Relaxed structures: Ti5CrC2N4

One point defect at a time was put into Ti5CrC2N4: C vacancy (next to 2 Cr and 4 Ti); Ti vacancy (site 1 of 5); H interstitial. The perfect cell has 24 atoms. Its lattice was held, and the atoms relaxed.

Ti5CrC2N4 (P1), spin-polarized, relaxed in r2SCAN:
24
Lattice="-1.7222 3.0059 4.8991 1.7222 3.0059 -4.8991 -7.7937 -1.503 -0.0155" pbc="T T T"
N -2.585 1.502 -3.66
N -5.502 1.503 -2.878
Ti -6.927 -0.001 -2.438
Ti -6.927 3.005 -2.438
N -0.573 3.006 -2.044
Cr -2.054 1.506 -1.624
C -3.423 3.007 -1.233
Ti -4.906 1.502 -0.85
C -6.361 0 -0.428
C -6.361 3.006 -0.428
Ti -0.005 3.006 -0.008
N -1.467 1.503 0.404
N -1.467 4.509 0.404
Ti -2.897 -0.001 0.802
Ti -2.897 3.005 0.802
N -4.307 1.502 1.239
Ti -5.756 0 1.618
Ti -5.756 3.006 1.618
N -7.225 1.503 2.021
N -2.295 3.006 2.855
Cr -3.776 1.506 3.275
C -5.145 3.007 3.666
Ti -6.628 1.502 4.049
Ti -1.728 3.006 4.891

Ti5CrC2N4 (P1), spin-polarized, relaxed in PBEsol:
24
Lattice="-1.7053 2.9835 4.8513 1.7053 2.9835 -4.8513 -7.7011 -1.4918 -0.0096" pbc="T T T"
Ti -1.15 2.983 -4.034
N -2.552 1.492 -3.612
Ti -3.969 2.984 -3.24
N -5.427 1.492 -2.846
Ti -6.846 0 -2.429
Ti -6.846 2.983 -2.429
N -0.574 2.984 -2.022
Cr -2.068 1.492 -1.585
Cr -2.068 4.475 -1.585
C -3.359 2.984 -1.225
Ti -4.827 1.492 -0.834
C -6.286 0 -0.425
C -6.286 2.983 -0.425
Ti -0.024 2.984 -0.03
N -1.451 1.492 0.395
N -1.451 4.475 0.395
Ti -2.855 2.983 0.817
N -4.257 1.492 1.239
Ti -5.674 2.984 1.611
N -7.133 1.492 2.006
N -2.279 2.984 2.829
C -5.064 2.984 3.626
Ti -6.533 1.492 4.018
Ti -1.729 2.984 4.821

A neutral C vacancy (next to 2 Cr and 4 Ti) in Ti5CrC2N4 (P1), 24-atom cell, spin-polarized, relaxed in r2SCAN:
23
Lattice="-1.7222 3.0059 4.8991 1.7222 3.0059 -4.8991 -7.7937 -1.503 -0.0155" pbc="T T T"
Ti 1.709 3.003 -4.899
N -2.591 1.517 -3.656
N -5.499 1.504 -2.869
Ti -6.916 0.014 -2.45
Ti -6.907 2.991 -2.439
N -0.593 3.012 -2.041
Cr -1.996 1.484 -1.644
Ti -4.947 1.464 -0.832
C -6.348 0.001 -0.423
C -6.351 3.005 -0.429
Ti -0.007 3.009 -0.003
N -1.481 1.518 0.397
N -1.479 4.496 0.395
Ti -2.917 -0.002 0.771
Ti -2.862 3.007 0.889
N -4.314 1.49 1.242
Ti -5.775 0.001 1.56
Ti -5.738 3.006 1.625
N -7.222 1.501 2.031
N -2.35 3.001 2.848
Cr -3.722 1.517 3.252
C -5.151 3.007 3.663
Ti -6.667 1.546 4.065

A neutral C vacancy (next to 2 Cr and 4 Ti) in Ti5CrC2N4 (P1), 24-atom cell, spin-polarized, relaxed in PBEsol (doubtful):
23
Lattice="-1.7053 2.9835 4.8513 1.7053 2.9835 -4.8513 -7.7011 -1.4918 -0.0096" pbc="T T T"
N -2.561 1.502 -3.614
N -5.435 1.495 -2.833
Ti -6.838 0.011 -2.431
Ti -6.837 2.969 -2.422
N -0.625 2.987 -2.013
Cr -1.941 1.384 -1.644
Ti -4.871 1.454 -0.8
C -6.268 0.003 -0.405
C -6.277 2.981 -0.42
Ti -0.033 2.986 -0.018
N -1.47 1.502 0.378
N -1.47 4.465 0.376
Ti -2.877 -0.004 0.806
Ti -2.842 2.985 0.881
N -4.266 1.482 1.236
Ti -5.699 0.004 1.578
Ti -5.663 2.984 1.618
N -7.137 1.489 2.021
N -2.298 2.978 2.811
Cr -3.65 1.595 3.199
C -5.084 2.985 3.631
Ti -6.58 1.536 4.044
Ti -1.744 2.98 4.837

A neutral Ti vacancy (site 1 of 5) in Ti5CrC2N4 (P1), 24-atom cell, spin-polarized, relaxed in r2SCAN:
23
Lattice="-1.7222 3.0059 4.8991 1.7222 3.0059 -4.8991 -7.7937 -1.503 -0.0155" pbc="T T T"
N -2.621 1.513 -3.665
Ti -4.055 2.976 -3.314
N -5.455 1.499 -2.785
Ti 0.836 1.483 -2.406
Ti 0.846 4.521 -2.414
N -0.552 3.004 -2.041
Cr -2.036 1.496 -1.604
Cr -2.021 4.526 -1.606
C -3.428 3.015 -1.249
Ti -4.861 1.504 -0.832
C -6.344 0.035 -0.429
C -6.344 2.971 -0.432
Ti -7.774 1.5 -0.033
N -1.538 1.552 0.432
N -1.543 4.459 0.434
Ti -2.761 -0.001 0.75
Ti -2.889 3.005 0.815
N -4.324 1.491 1.249
Ti -5.817 3.045 1.588
N -7.233 1.505 2.019
N -2.297 3.007 2.754
C -5.129 3 3.663
Ti -6.646 1.497 4.063

A neutral Ti vacancy (site 1 of 5) in Ti5CrC2N4 (P1), 24-atom cell, spin-polarized, relaxed in PBEsol:
23
Lattice="-1.7053 2.9835 4.8513 1.7053 2.9835 -4.8513 -7.7011 -1.4918 -0.0096" pbc="T T T"
N -2.571 1.503 -3.619
N -5.396 1.491 -2.766
Ti 0.831 1.478 -2.405
Ti 0.839 4.483 -2.409
N -0.56 2.983 -2.025
Cr -2.042 1.48 -1.572
Cr -2.022 4.49 -1.572
C -3.341 2.991 -1.239
Ti -4.801 1.49 -0.813
C -6.271 0.025 -0.422
C -6.271 2.958 -0.427
Ti -0.004 2.982 -0.026
N -1.501 1.533 0.407
N -1.504 4.432 0.411
Ti -2.742 -0.001 0.768
Ti -2.876 2.985 0.836
N -4.264 1.479 1.244
Ti -5.705 -0.028 1.57
Ti -5.743 3.02 1.574
N -7.143 1.493 2.005
N -2.291 2.983 2.766
C -5.054 2.977 3.618
Ti -6.558 1.492 4.027

A neutral H interstitial in Ti5CrC2N4 (P1), 24-atom cell, spin-polarized, relaxed in r2SCAN:
25
Lattice="-1.7222 3.0059 4.8991 1.7222 3.0059 -4.8991 -7.7937 -1.503 -0.0155" pbc="T T T"
N -2.586 1.56 -3.69
N -5.49 1.563 -2.908
Ti -6.898 0.052 -2.471
N -0.566 3.064 -2.066
Cr -2.011 1.632 -1.707
C -3.426 0.059 -1.266
C -3.416 3.065 -1.268
H -2.375 0.06 -0.895
Ti -4.906 1.578 -0.872
C -6.348 0.058 -0.456
C -6.349 3.068 -0.455
Ti -7.777 1.566 -0.055
Ti 0.008 0.06 -0.035
N -1.457 1.571 0.376
N -1.456 4.561 0.379
Ti -2.862 3.066 0.769
Ti -2.921 0.062 0.895
N -4.307 1.566 1.211
Ti -5.762 0.059 1.587
Ti -5.756 3.065 1.553
N -7.21 1.564 1.994
Ti -8.619 0.071 2.431
N -2.28 3.07 2.818
Cr -3.732 1.49 3.197
Ti -6.63 1.548 4.031

A neutral H interstitial in Ti5CrC2N4 (P1), 24-atom cell, spin-polarized, relaxed in PBEsol:
25
Lattice="-1.7053 2.9835 4.8513 1.7053 2.9835 -4.8513 -7.7011 -1.4918 -0.0096" pbc="T T T"
Ti -1.196 3.045 -3.93
N -2.57 1.554 -3.655
N -5.423 1.548 -2.867
Ti -6.811 0.063 -2.448
N -0.517 3.042 -2.036
Cr -1.993 1.765 -1.735
Cr -1.996 4.315 -1.727
C -3.325 0.059 -1.247
C -3.392 3.042 -1.246
Ti -4.838 1.565 -0.84
C -6.278 0.053 -0.445
C -6.277 3.049 -0.44
Ti -0.026 0.057 -0.057
Ti -0.027 3.045 -0.058
N -1.454 1.569 0.37
N -1.454 4.518 0.372
Ti -2.831 3.043 0.811
N -4.273 1.551 1.202
Ti -5.686 0.058 1.589
Ti -5.678 3.047 1.572
N -7.136 1.556 1.987
Ti -8.524 0.056 2.403
N -2.295 3.045 2.801
H -3.941 3.041 3.904
Ti -6.537 1.54 4.02
